Crystal record: Sc2ZrAlC (P4/mmm)

The starting structure is a calculated one from the Alexandria database (agm001610857).

We optimised the atoms and lattice with plane-wave r2SCAN in our DFT code, keeping the symmetry. For comparison we relaxed it with PBEsol (our DFT code).

Computing times, on virtual CPUs of a shared AMD EPYC server
Method | k-points | One run
r2SCAN (our DFT code) | 8×8×8 | 26 s on 1 CPU
PBEsol (our DFT code) | 8×8×8 | 17 s on 1 CPU
r2SCAN+SOC (our DFT code) | 8×8×8 | 54 s on 1 CPU
MS1 (VASP) | 8×8×8 | not given
HSE06 (our DFT code) | 7×7×7 | 49 s on 2 CPUs
HSE12s (our DFT code) | 7×7×7 | 49 s on 2 CPUs
One run is the wall time to compute the 5-atom cell from scratch, at fixed geometry with those k-points, plus any analysis of its bands, orbitals and charges, which differs between methods.

The formation energy's elemental references include diamond-cubic C. The plasma energy is the unscreened one, from the bands' slopes on the Fermi surface, which was sampled on a fine grid of its own, and not on the k-mesh. It is not the plasmon's energy, which is shifted by transitions between bands. Among metals that have been measured, Drude fits to optical data mostly come within 10% of such values for simple and noble metals. They are up to about 40% lower for transition metals and their compounds, and lower still for strongly correlated ones. The mean over directions is a root mean square. The resistivity is only the part that phonons cause in a perfect, ordered crystal, by the Boltzmann equation with harmonic phonons and no thermal expansion. In tests, half of 74 compounds measured 1.1 to 2 times r2SCAN's value, or 1.2 to 2.1 times PBEsol's, in part from their defects. A quarter measured more, carbides often several times as much, and a few about a third less than was computed. The mean over directions is the inverse of the mean conductivity, and is near a polycrystal's value.

The crystal is tetragonal (P4/mmm). Its primitive cell in extended XYZ format, in Å:
5
Lattice="4.4721 0 0 0 4.4721 0 0 0 4.55" pbc="T T T"
C 0 0 2.275
Al 2.236 2.236 0
Sc 0 2.236 2.275
Sc 2.236 0 2.275
Zr 0 0 0

Formation energy (eV/atom): r2SCAN gives −0.721, PBEsol gives −0.629
Volume per atom (Å³): r2SCAN gives 18.20, PBEsol gives 17.77
Resistivity from phonons at 300 K (mean over directions), in μΩ cm: r2SCAN gives 24.8, PBEsol gives 25.6
Drude plasma energy (mean over directions), in eV: r2SCAN gives 3.22, PBEsol gives 3.16

It has no band gap in r2SCAN, and the states at the Fermi level are mainly Sc d and Zr d. It has none in HSE06 or HSE12s either. RPA@r2SCAN in the program VASP has no result, as it didn't converge within the allowed steps.

At 0 K, r2SCAN finds no imaginary vibration in a supercell of 135 atoms.